Relaxed structures: Sc4InN5

Films of Sc4InN5 with (110) faces were cut to different thicknesses. Each has the bulk's composition, and bare surfaces. Indices refer to the conventional cell of the ordered crystal (I4/mmm). On the cubic axes of the simpler crystal in which Sc and In aren't told apart, (110) is of the type {100}. The in-plane lattice was held at the bulk's, and all atoms relaxed.

The (110) surface of Sc4InN5 (I4/mmm), 4.5 Å film, relaxed in r2SCAN (VASP):
20
Lattice="11.6203 -0.0026 0 -0.8847 4.4499 0 0 0 15.2522" pbc="T T F"
N 0 0 6.428
In -0.442 2.225 6.485
Sc 2.242 0.446 6.553
N 4.476 0.89 6.562
Sc 6.696 1.331 6.563
N 8.881 1.766 6.574
N 1.854 2.682 6.574
Sc 4.04 3.116 6.563
N 6.259 3.557 6.562
Sc 8.493 4.002 6.553
N 2.297 0.457 8.678
Sc 4.482 0.891 8.689
N 6.701 1.332 8.69
Sc 8.936 1.777 8.699
Sc 1.8 2.671 8.699
N 4.034 3.115 8.69
Sc 6.253 3.556 8.689
N 8.439 3.991 8.678
In 0 0 8.767
N -0.442 2.225 8.825

The (110) surface of Sc4InN5 (I4/mmm), 6.8 Å film, relaxed in r2SCAN (VASP):
30
Lattice="11.6203 -0.0026 0 -0.8847 4.4499 0 0 0 17.5045" pbc="T T F"
N 0 0 6.432
In -0.442 2.225 6.428
N 4.474 0.889 6.547
N 8.865 1.762 6.54
N 1.871 2.685 6.54
N 6.262 3.558 6.547
Sc 2.279 0.453 6.553
Sc 6.695 1.331 6.568
Sc 4.04 3.116 6.568
Sc 8.457 3.994 6.553
In 0 0 8.752
N 2.299 0.457 8.752
Sc 4.481 0.891 8.752
N 6.698 1.332 8.752
Sc 8.965 1.782 8.752
N -0.442 2.225 8.752
Sc 1.77 2.665 8.752
N 4.038 3.116 8.752
Sc 6.254 3.556 8.752
N 8.437 3.99 8.752
Sc 6.695 1.331 10.936
Sc 4.04 3.116 10.936
Sc 2.279 0.453 10.952
N 4.474 0.889 10.957
N 8.865 1.762 10.965
N 1.871 2.685 10.965
N 6.262 3.558 10.957
Sc 8.457 3.994 10.952
N 0 0 11.072
In -0.442 2.225 11.076

The (110) surface of Sc4InN5 (I4/mmm), 9.0 Å film, relaxed in r2SCAN (VASP):
40
Lattice="11.6203 -0.0026 0 -0.8847 4.4499 0 0 0 19.7567" pbc="T T F"
N 0 0 6.398
In -0.442 2.225 6.408
Sc 2.289 0.455 6.544
N 4.479 0.89 6.547
N 8.867 1.763 6.545
N 1.869 2.684 6.545
N 6.257 3.557 6.547
Sc 8.447 3.992 6.544
Sc 6.687 1.33 6.565
Sc 4.048 3.118 6.565
In 0 0 8.7
N 2.303 0.458 8.724
N 6.7 1.332 8.74
Sc 8.949 1.779 8.737
Sc 1.787 2.668 8.737
N 4.036 3.115 8.74
N 8.433 3.99 8.724
Sc 4.478 0.89 8.756
N -0.442 2.225 8.752
Sc 6.258 3.557 8.756
N 0 0 11.004
Sc 2.229 0.443 11.019
N 4.478 0.89 11.017
Sc 6.7 1.332 11
N 8.875 1.765 11.033
N 1.86 2.683 11.033
Sc 4.035 3.115 11
N 6.257 3.557 11.017
Sc 8.506 4.004 11.019
In -0.442 2.225 11.056
N 2.311 0.46 13.212
Sc 4.491 0.893 13.192
N 6.699 1.332 13.21
Sc 8.889 1.767 13.213
Sc 1.846 2.68 13.213
N 4.037 3.115 13.21
Sc 6.245 3.555 13.192
N 8.424 3.988 13.212
In 0 0 13.349
N -0.442 2.225 13.359
